Relaxed structures: Cd5ZnSe3Te3

One point defect at a time was put into Cd5ZnSe3Te3: Se vacancy (site 2 of 3); Cd vacancy (site 1 of 5); Se-on-Te antisite (next to 3 Cd and 1 Zn). The perfect cell has 36 atoms. Its lattice was held, and the atoms relaxed.

Cd5ZnSe3Te3 (Cm), relaxed in PBEsol (VASP):
{"group": "Cm", "cell": {"a": 16.35, "b": 4.395, "c": 10.436, "beta": 105.65}, "sites": [["Cd", "2a", 0.0659, 0.5, 0.1081], ["Cd", "2a", 0.111, 0.5, 0.7307], ["Cd", "2a", 0.2735, 0, 0.0514], ["Cd", "2a", 0.3886, 0.5, 0.7889], ["Cd", "2a", 0.4415, 0.5, 0.3922], ["Se", "2a", 0.1577, 0, 0.1872], ["Se", "2a", 0.2619, 0.5, 0.906], ["Se", "2a", 0.486, 0, 0.8495], ["Te", "2a", 0.103, 0, 0.5656], ["Te", "2a", 0.3088, 0.5, 0.5109], ["Te", "2a", 0.4332, 0, 0.2284], ["Zn", "2a", 0.2189, 0, 0.431]]}

Cd5ZnSe3Te3 (Cm), relaxed in LDA (CP2K):
{"group": "Cm", "cell": {"a": 16.243, "b": 4.359, "c": 10.36, "beta": 105.75}, "sites": [["Cd", "2a", 0.0659, 0.5, 0.1079], ["Cd", "2a", 0.1112, 0.5, 0.7313], ["Cd", "2a", 0.2731, 0, 0.0513], ["Cd", "2a", 0.3887, 0.5, 0.7892], ["Cd", "2a", 0.4413, 0.5, 0.3925], ["Se", "2a", 0.1578, 0, 0.1873], ["Se", "2a", 0.2622, 0.5, 0.9061], ["Se", "2a", 0.4861, 0, 0.8493], ["Te", "2a", 0.1032, 0, 0.5655], ["Te", "2a", 0.3085, 0.5, 0.5108], ["Te", "2a", 0.4332, 0, 0.2281], ["Zn", "2a", 0.2187, 0, 0.4309]]}

A neutral Se vacancy (site 2 of 3) in Cd5ZnSe3Te3 (Cm), 36-atom cell, relaxed in r2SCAN (VASP):
35
Lattice="-2.8468 0 10.1346 -8.2471 -6.6473 -0.0079 8.2471 -6.6473 0.0079" pbc="T T T"
Cd 4.163 -8.364 0.262
Cd 4.163 -4.931 0.262
Cd -3.937 -6.647 0.464
Cd 0.738 -11.06 1.144
Cd 0.738 -2.235 1.144
Cd 0.618 -6.647 1.162
Se 2.02 -8.822 1.93
Se -6.22 -6.647 1.894
Se 2.02 -4.473 1.93
Te -1.91 -11.078 2.136
Te -1.91 -2.216 2.136
Te -1.887 -6.647 2.367
Cd 6.206 -6.647 3.835
Cd -2.089 -8.921 3.993
Cd -2.089 -4.374 3.993
Zn 2.306 -8.863 4.419
Zn -5.855 -6.647 4.356
Zn 2.306 -4.432 4.419
Te 3.672 -6.647 5.139
Te -4.636 -8.88 5.193
Te -4.636 -4.415 5.193
Te -8.19 -6.647 5.703
Te 0.065 -8.678 5.849
Te 0.065 -4.617 5.849
Cd -0.107 -11.012 7.363
Cd -0.107 -2.282 7.363
Cd 4.891 -6.647 7.653
Cd -4.123 -8.831 8.028
Cd -4.123 -4.463 8.028
Cd 0.117 -6.647 8.063
Se -2.542 -11.003 8.606
Se -2.638 -6.647 8.645
Se -2.542 -2.292 8.606
Se -6.515 -9.006 9.26
Se -6.515 -4.289 9.26

A neutral Se vacancy (site 2 of 3) in Cd5ZnSe3Te3 (Cm), 36-atom cell, relaxed in PBEsol (VASP):
35
Lattice="-2.8233 0 10.0473 -8.175 -6.5924 -0.0066 8.175 -6.5924 0.0066" pbc="T T T"
Cd 4.121 -8.262 0.254
Cd 4.121 -4.923 0.254
Cd -3.902 -6.592 0.46
Cd 0.723 -10.971 1.131
Cd 0.723 -2.213 1.131
Cd 0.603 -6.592 1.153
Se 1.999 -8.748 1.903
Se -6.168 -6.592 1.875
Se 1.999 -4.437 1.903
Te -1.903 -10.983 2.113
Te -1.903 -2.202 2.113
Te -1.877 -6.592 2.357
Cd 6.16 -6.592 3.799
Cd -2.077 -8.852 3.965
Cd -2.077 -4.333 3.965
Zn -5.8 -6.592 4.323
Zn 2.287 -8.785 4.375
Zn 2.287 -4.4 4.375
Te 3.645 -6.592 5.085
Te -4.6 -8.811 5.157
Te -4.6 -4.374 5.157
Te -8.115 -6.592 5.661
Te 0.063 -8.592 5.801
Te 0.063 -4.592 5.801
Cd -0.092 -10.916 7.3
Cd -0.092 -2.268 7.3
Cd 4.869 -6.592 7.573
Cd -4.09 -8.766 7.963
Cd 0.1 -6.592 7.991
Cd -4.09 -4.418 7.963
Se -2.508 -10.906 8.528
Se -2.508 -2.279 8.528
Se -2.619 -6.592 8.569
Se -6.454 -8.948 9.198
Se -6.454 -4.237 9.198

A neutral Se vacancy (site 2 of 3) in Cd5ZnSe3Te3 (Cm), 36-atom cell, relaxed in LDA (CP2K):
35
Lattice="-2.8129 0 9.9707 -8.1214 -6.5384 -0.0001 8.1214 -6.5384 0.0001" pbc="T T T"
Cd 4.095 -8.175 0.231
Cd 4.095 -4.902 0.231
Cd -3.891 -6.538 0.458
Cd 0.721 -10.874 1.122
Cd 0.599 -6.538 1.144
Cd 0.721 -2.203 1.122
Se 1.997 -8.671 1.883
Se -6.133 -6.538 1.864
Se 1.997 -4.406 1.883
Te -1.893 -10.891 2.091
Te -1.893 -2.186 2.091
Te -1.867 -6.538 2.333
Cd 6.117 -6.538 3.765
Cd -2.068 -8.778 3.939
Cd -2.068 -4.299 3.939
Zn 2.279 -8.711 4.336
Zn -5.769 -6.538 4.289
Zn 2.279 -4.366 4.336
Te 3.619 -6.538 5.046
Te -4.574 -8.736 5.12
Te -4.574 -4.341 5.12
Te -8.058 -6.538 5.615
Te 0.067 -8.528 5.753
Te 0.067 -4.549 5.753
Cd -0.101 -10.836 7.247
Cd -0.101 -2.24 7.247
Cd 4.768 -6.538 7.559
Cd -4.073 -8.692 7.91
Cd 0.101 -6.538 7.923
Cd -4.073 -4.385 7.91
Se -2.499 -10.813 8.464
Se -2.598 -6.538 8.501
Se -2.499 -2.264 8.464
Se -6.42 -8.88 9.135
Se -6.42 -4.196 9.135

A neutral Cd vacancy (site 1 of 5) in Cd5ZnSe3Te3 (Cm), 36-atom cell, relaxed in r2SCAN (VASP):
35
Lattice="-2.8468 0 10.1346 -8.2471 -6.6473 -0.0079 8.2471 -6.6473 0.0079" pbc="T T T"
Cd 4.241 -8.857 0.575
Cd -3.782 -6.647 0.608
Cd 4.241 -4.438 0.575
Cd 0.838 -11.023 1.142
Cd 0.838 -2.272 1.142
Se 1.97 -8.78 1.908
Se -6.153 -6.647 1.89
Se 1.97 -4.514 1.908
Te -1.414 -6.647 2.105
Te -1.772 -11.076 2.306
Te -1.772 -2.219 2.306
Cd -2.059 -8.722 3.862
Cd -2.059 -4.573 3.862
Cd 6.144 -6.647 4.004
Zn 2.381 -8.886 4.288
Zn -5.853 -6.647 4.342
Zn 2.381 -4.409 4.288
Te -4.571 -8.854 5.144
Te -4.571 -4.44 5.144
Te 3.611 -6.647 5.193
Te 0.081 -8.853 5.716
Te -8.153 -6.647 5.728
Te 0.081 -4.442 5.716
Cd -0.265 -11.07 7.457
Cd -0.351 -6.647 7.485
Cd -0.265 -2.225 7.457
Cd -4.056 -8.806 8.003
Cd 4.152 -6.647 8.027
Cd -4.056 -4.488 8.003
Se -2.661 -11.075 8.638
Se -2.661 -2.219 8.638
Se -2.69 -6.647 8.682
Se -6.5 -8.873 9.199
Se 1.721 -6.647 9.197
Se -6.5 -4.422 9.199

A neutral Cd vacancy (site 1 of 5) in Cd5ZnSe3Te3 (Cm), 36-atom cell, relaxed in PBEsol (VASP):
35
Lattice="-2.8233 0 10.0473 -8.175 -6.5924 -0.0066 8.175 -6.5924 0.0066" pbc="T T T"
Cd 4.199 -8.788 0.577
Cd -3.729 -6.592 0.626
Cd 4.199 -4.397 0.577
Cd 0.825 -10.929 1.13
Cd 0.825 -2.256 1.13
Se 1.922 -8.678 1.874
Se -6.104 -6.592 1.866
Se 1.922 -4.507 1.874
Te -1.326 -6.592 2.057
Te -1.759 -10.98 2.293
Te -1.759 -2.205 2.293
Cd -2.036 -8.626 3.815
Cd -2.036 -4.559 3.815
Cd 6.089 -6.592 3.973
Zn 2.356 -8.817 4.244
Zn 2.356 -4.368 4.244
Zn -5.803 -6.592 4.307
Te -4.524 -8.781 5.096
Te 3.572 -6.592 5.147
Te -4.524 -4.404 5.096
Te 0.075 -8.777 5.667
Te -8.084 -6.592 5.683
Te 0.075 -4.407 5.667
Cd -0.263 -10.979 7.397
Cd -0.362 -6.592 7.423
Cd -0.263 -2.206 7.397
Cd -4.017 -8.726 7.926
Cd -4.017 -4.459 7.926
Cd 4.109 -6.592 7.952
Se -2.645 -10.983 8.562
Se -2.645 -2.202 8.562
Se -2.666 -6.592 8.661
Se -6.438 -8.797 9.128
Se 1.7 -6.592 9.122
Se -6.438 -4.388 9.128

A neutral Cd vacancy (site 1 of 5) in Cd5ZnSe3Te3 (Cm), 36-atom cell, relaxed in LDA (CP2K):
35
Lattice="-2.8129 0 9.9707 -8.1214 -6.5384 -0.0001 8.1214 -6.5384 0.0001" pbc="T T T"
Cd 4.159 -8.715 0.567
Cd -3.711 -6.538 0.612
Cd 4.159 -4.362 0.567
Cd 0.823 -10.841 1.124
Cd 0.823 -2.236 1.124
Se 1.895 -8.587 1.851
Se -6.053 -6.538 1.86
Se 1.895 -4.49 1.851
Te -1.323 -6.538 2.033
Te -1.75 -10.892 2.268
Te -1.75 -2.185 2.268
Cd -2.03 -8.558 3.788
Cd -2.03 -4.519 3.788
Cd 6.045 -6.538 3.939
Zn 2.337 -8.738 4.206
Zn 2.337 -4.339 4.206
Zn -5.765 -6.538 4.283
Te -4.502 -8.713 5.059
Te 3.545 -6.538 5.106
Te -4.502 -4.364 5.059
Te 0.074 -8.703 5.621
Te -8.029 -6.538 5.644
Te 0.074 -4.373 5.621
Cd -0.269 -10.889 7.34
Cd -0.269 -2.188 7.34
Cd -0.37 -6.538 7.371
Cd -3.992 -8.648 7.868
Cd 4.08 -6.538 7.895
Cd -3.992 -4.429 7.868
Se -2.63 -10.889 8.499
Se -2.63 -2.187 8.499
Se -2.644 -6.538 8.628
Se 1.684 -6.538 9.048
Se -6.399 -8.728 9.057
Se -6.399 -4.349 9.057

A neutral Se-on-Te antisite (next to 3 Cd and 1 Zn) in Cd5ZnSe3Te3 (Cm), 36-atom cell, relaxed in r2SCAN (VASP):
36
Lattice="-2.8468 0 10.1346 -8.2471 -6.6473 -0.0079 8.2471 -6.6473 0.0079" pbc="T T T"
Cd -3.877 -6.641 0.515
Cd 4.37 -4.438 0.523
Cd 4.333 -8.863 0.551
Cd 0.779 -11.079 1.085
Cd 0.779 -6.647 1.085
Cd 0.792 -2.216 1.098
Se -6.172 -6.645 1.896
Se 2.075 -4.434 1.904
Se 2.038 -8.863 1.951
Te -1.748 -11.075 2.331
Te -1.748 -6.651 2.331
Te -1.755 -2.216 2.303
Cd -1.97 -8.863 4.038
Cd 6.13 -6.663 3.983
Cd -2.118 -4.416 3.975
Zn -5.865 -6.659 4.367
Zn 2.383 -4.42 4.374
Zn 2.244 -8.863 4.453
Te -4.564 -8.863 5.161
Te 3.595 -6.662 5.191
Te -4.652 -4.416 5.183
Se 0.087 -8.863 5.737
Te -8.171 -6.633 5.719
Te 0.077 -4.446 5.726
Cd -0.209 -10.992 7.329
Cd -0.209 -6.734 7.329
Cd -0.242 -2.216 7.407
Cd -4.082 -8.863 7.992
Cd 4.176 -6.637 8.006
Cd -4.071 -4.442 7.999
Se -2.61 -11.063 8.583
Se -2.61 -6.663 8.583
Se -2.643 -2.216 8.611
Se -6.5 -8.863 9.178
Se 1.732 -6.664 9.173
Se -6.515 -4.415 9.165

A neutral Se-on-Te antisite (next to 3 Cd and 1 Zn) in Cd5ZnSe3Te3 (Cm), 36-atom cell, relaxed in PBEsol (VASP):
36
Lattice="-2.8233 0 10.0473 -8.175 -6.5924 -0.0066 8.175 -6.5924 0.0066" pbc="T T T"
Cd 4.294 -8.79 0.547
Cd -3.84 -6.586 0.513
Cd 4.335 -4.402 0.52
Cd 0.765 -10.988 1.073
Cd 0.765 -6.592 1.073
Cd 0.782 -2.197 1.084
Se 2.016 -8.79 1.928
Se -6.121 -6.589 1.873
Se 2.054 -4.398 1.88
Te -1.734 -10.985 2.318
Te -1.734 -6.595 2.318
Te -1.739 -2.197 2.285
Cd -2.099 -4.377 3.945
Cd -1.954 -8.79 4.006
Cd 6.076 -6.611 3.952
Zn -5.807 -6.603 4.326
Zn 2.368 -4.384 4.333
Zn 2.224 -8.79 4.412
Te -4.523 -8.79 5.12
Te 3.563 -6.609 5.149
Te -4.612 -4.379 5.142
Se 0.083 -8.79 5.692
Te -8.097 -6.579 5.669
Te 0.078 -4.409 5.676
Cd -0.209 -10.905 7.266
Cd -0.209 -6.675 7.266
Cd -0.238 -2.197 7.34
Cd -4.048 -8.79 7.923
Cd 4.139 -6.583 7.936
Cd -4.036 -4.405 7.929
Se -2.591 -10.973 8.507
Se -2.591 -6.607 8.507
Se -2.621 -2.197 8.533
Se -6.443 -8.79 9.101
Se 1.718 -6.609 9.095
Se -6.457 -4.378 9.088

A neutral Se-on-Te antisite (next to 3 Cd and 1 Zn) in Cd5ZnSe3Te3 (Cm), 36-atom cell, relaxed in LDA (CP2K):
36
Lattice="-2.8129 0 9.9707 -8.1214 -6.5384 -0.0001 8.1214 -6.5384 0.0001" pbc="T T T"
Cd 4.261 -8.718 0.538
Cd -3.825 -6.532 0.511
Cd 4.297 -4.365 0.511
Cd 0.759 -10.897 1.062
Cd 0.759 -6.539 1.062
Cd 0.775 -2.179 1.073
Se 2.002 -8.718 1.912
Se -6.083 -6.535 1.864
Se 2.038 -4.362 1.864
Te -1.725 -10.893 2.298
Te -1.725 -6.543 2.298
Te -1.729 -2.179 2.268
Cd 6.033 -6.554 3.919
Cd -2.089 -4.343 3.919
Cd -1.943 -8.718 3.985
Zn -5.775 -6.549 4.296
Zn 2.347 -4.348 4.296
Zn 2.206 -8.718 4.373
Te -4.5 -8.718 5.082
Te 3.533 -6.554 5.103
Te -4.588 -4.343 5.103
Se 0.085 -8.718 5.646
Te -8.043 -6.524 5.632
Te 0.079 -4.374 5.632
Cd -0.212 -10.811 7.212
Cd -0.212 -6.625 7.212
Cd -0.243 -2.179 7.288
Cd -4.026 -8.718 7.866
Cd 4.106 -6.528 7.873
Cd -4.015 -4.37 7.872
Se -2.576 -10.882 8.44
Se -2.576 -6.554 8.44
Se -2.609 -2.179 8.466
Se -6.405 -8.718 9.035
Se 1.702 -6.555 9.022
Se -6.419 -4.342 9.022
